Relaxed structures: PtTl4

Hydrostatic pressure was applied to PtTl4. The atoms and the lattice relaxed at each pressure.

PtTl4 (Im-3m), unstable to distortion according to a learned potential, relaxed in LDA (GPAW):
{"group": "Im-3m", "cell": {"a": 6.432}, "sites": [["Pt", "2a", 0, 0, 0], ["Tl", "8c", 0.25, 0.25, 0.25]]}

PtTl4 (Im-3m), unstable to distortion according to a learned potential, relaxed in LAK (VASP):
{"group": "Im-3m", "cell": {"a": 7.035}, "sites": [["Pt", "2a", 0, 0, 0], ["Tl", "8c", 0.25, 0.25, 0.25]]}

PtTl4 (Im-3m), at 1 GPa, relaxed in r2SCAN (VASP):
{"group": "Im-3m", "cell": {"a": 6.583}, "sites": [["Pt", "2a", 0, 0, 0], ["Tl", "8c", 0.25, 0.25, 0.25]]}

PtTl4 (Im-3m), at 1 GPa, relaxed in PBEsol (Quantum ESPRESSO):
{"group": "Im-3m", "cell": {"a": 6.504}, "sites": [["Pt", "2a", 0, 0, 0], ["Tl", "8c", 0.25, 0.25, 0.25]]}

PtTl4 (Im-3m), at 1 GPa, relaxed in LDA (GPAW):
{"group": "Im-3m", "cell": {"a": 6.397}, "sites": [["Pt", "2a", 0, 0, 0], ["Tl", "8c", 0.25, 0.25, 0.25]]}

PtTl4 (Im-3m), at 1 GPa, relaxed in LAK (VASP):
{"group": "Im-3m", "cell": {"a": 6.943}, "sites": [["Pt", "2a", 0, 0, 0], ["Tl", "8c", 0.25, 0.25, 0.25]]}

PtTl4 (Im-3m), at 2 GPa, relaxed in r2SCAN (VASP):
{"group": "Im-3m", "cell": {"a": 6.536}, "sites": [["Pt", "2a", 0, 0, 0], ["Tl", "8c", 0.25, 0.25, 0.25]]}

PtTl4 (Im-3m), at 2 GPa, relaxed in LDA (GPAW):
{"group": "Im-3m", "cell": {"a": 6.365}, "sites": [["Pt", "2a", 0, 0, 0], ["Tl", "8c", 0.25, 0.25, 0.25]]}

PtTl4 (Im-3m), at 2 GPa, relaxed in LAK (VASP):
{"group": "Im-3m", "cell": {"a": 6.869}, "sites": [["Pt", "2a", 0, 0, 0], ["Tl", "8c", 0.25, 0.25, 0.25]]}

PtTl4 (Im-3m), at 3 GPa, relaxed in r2SCAN (VASP):
{"group": "Im-3m", "cell": {"a": 6.498}, "sites": [["Pt", "2a", 0, 0, 0], ["Tl", "8c", 0.25, 0.25, 0.25]]}

PtTl4 (Im-3m), at 3 GPa, relaxed in PBEsol (Quantum ESPRESSO):
{"group": "Im-3m", "cell": {"a": 6.432}, "sites": [["Pt", "2a", 0, 0, 0], ["Tl", "8c", 0.25, 0.25, 0.25]]}

PtTl4 (Im-3m), at 3 GPa, relaxed in LDA (GPAW):
{"group": "Im-3m", "cell": {"a": 6.336}, "sites": [["Pt", "2a", 0, 0, 0], ["Tl", "8c", 0.25, 0.25, 0.25]]}

PtTl4 (Im-3m), at 3 GPa, relaxed in LAK (VASP):
{"group": "Im-3m", "cell": {"a": 6.806}, "sites": [["Pt", "2a", 0, 0, 0], ["Tl", "8c", 0.25, 0.25, 0.25]]}

PtTl4 (Im-3m), at 4 GPa, relaxed in r2SCAN (VASP):
{"group": "Im-3m", "cell": {"a": 6.462}, "sites": [["Pt", "2a", 0, 0, 0], ["Tl", "8c", 0.25, 0.25, 0.25]]}

PtTl4 (Im-3m), at 4 GPa, relaxed in PBEsol (Quantum ESPRESSO):
{"group": "Im-3m", "cell": {"a": 6.399}, "sites": [["Pt", "2a", 0, 0, 0], ["Tl", "8c", 0.25, 0.25, 0.25]]}

PtTl4 (Im-3m), at 4 GPa, relaxed in LDA (GPAW):
{"group": "Im-3m", "cell": {"a": 6.309}, "sites": [["Pt", "2a", 0, 0, 0], ["Tl", "8c", 0.25, 0.25, 0.25]]}

PtTl4 (Im-3m), at 4 GPa, relaxed in LAK (VASP):
{"group": "Im-3m", "cell": {"a": 6.75}, "sites": [["Pt", "2a", 0, 0, 0], ["Tl", "8c", 0.25, 0.25, 0.25]]}
